Tetragonal ScCuAl2 from first principles

This crystal was derived from HfCuAl2 (P4/mmm) by replacing Hf by Sc.

How was it computed?
Our DFT code relaxed the cell in r2SCAN, with our DFT code's soft PAW datasets, plane waves to 500 eV, Gaussian smearing of 0.1 eV. That geometry also served for LDA+SOC (VASP). A copy was also relaxed with the hybrid HSE06 (our DFT code) and PBEsol (our DFT code).

Computing times, on virtual CPUs of a shared AMD EPYC server
Method | k-points | One run
r2SCAN (our DFT code) | 9×9×9 | 22 s on 1 CPU
r2SCAN (VASP) | 9×9×9 | not given
PBEsol (our DFT code) | 9×9×9 | 18 s on 1 CPU
LDA+SOC (VASP) | 9×9×9 | not given
revTPSS (VASP) | 9×9×9 | not given
OFR2 (VASP) | 9×9×9 | not given
HSE06 (our DFT code) | 7×7×7 | 29 s on 2 CPUs
HISS (our DFT code) | 7×7×7 | 32 s on 2 CPUs
RPA@r2SCAN (VASP) | n/a | not given
One run is the wall time to compute the 4-atom cell from scratch, at fixed geometry with those k-points, plus any analysis of its bands, orbitals and charges, which differs between methods. The RPA's time for a cell covers about twenty starts of its program, on the primitive cell and several k-meshes, which count as one run.

HSE06 tends to make a metal's bands too wide and its moments too large, so a GGA is often nearer to measurement. The density of states is a broadened average over interpolated bands, and can be 20% or more from the value at the Fermi level itself.

What does the calculation predict?
Formation energy (eV/atom): r2SCAN gives −0.377, HSE06 gives −0.376, PBEsol gives −0.370
Volume per atom (Å³): r2SCAN gives 16.13, HSE06 gives 16.46, PBEsol gives 15.88
Bulk modulus (GPa): HSE06 gives 91, PBEsol gives 98
Density of states at E_F (states/eV per atom): r2SCAN gives 0.48, HSE06 gives 0.42, PBEsol gives 0.52, LDA+SOC gives 0.54
Shear modulus (GPa): HSE06 gives 64, PBEsol gives 65
Debye temperature from elasticity (K): HSE06 gives 510, PBEsol gives 514

It has no band gap in r2SCAN. It has none in HSE06 or HISS either.

What is known of its stability?
At 0 K, r2SCAN finds no imaginary vibration at the zone centre, though the machine-learned potential PET-OMat-S finds a vibration that is very soft or unstable. The RPA's numerical error is about 5 meV per atom in a crystal with a clear gap and 15 in one without, or at times three times that, so it doesn't resolve smaller differences. In RPA@r2SCAN (VASP), at the r2SCAN geometry, this crystal's formation energy from the elements is −0.348 eV/atom.

Where are the atoms?
The crystal is tetragonal (P4/mmm). Its primitive cell in JSON:
{"lattice_angstrom": [[3.9975, 0.0, 0.0], [0.0, 3.9975, 0.0], [0.0, 0.0, 4.0377]], "species": ["Al", "Al", "Cu", "Sc"], "fractional": [[0.0, 0.5, 0.5], [0.5, 0.0, 0.5], [0.5, 0.5, 0.0], [0.0, 0.0, 0.0]]}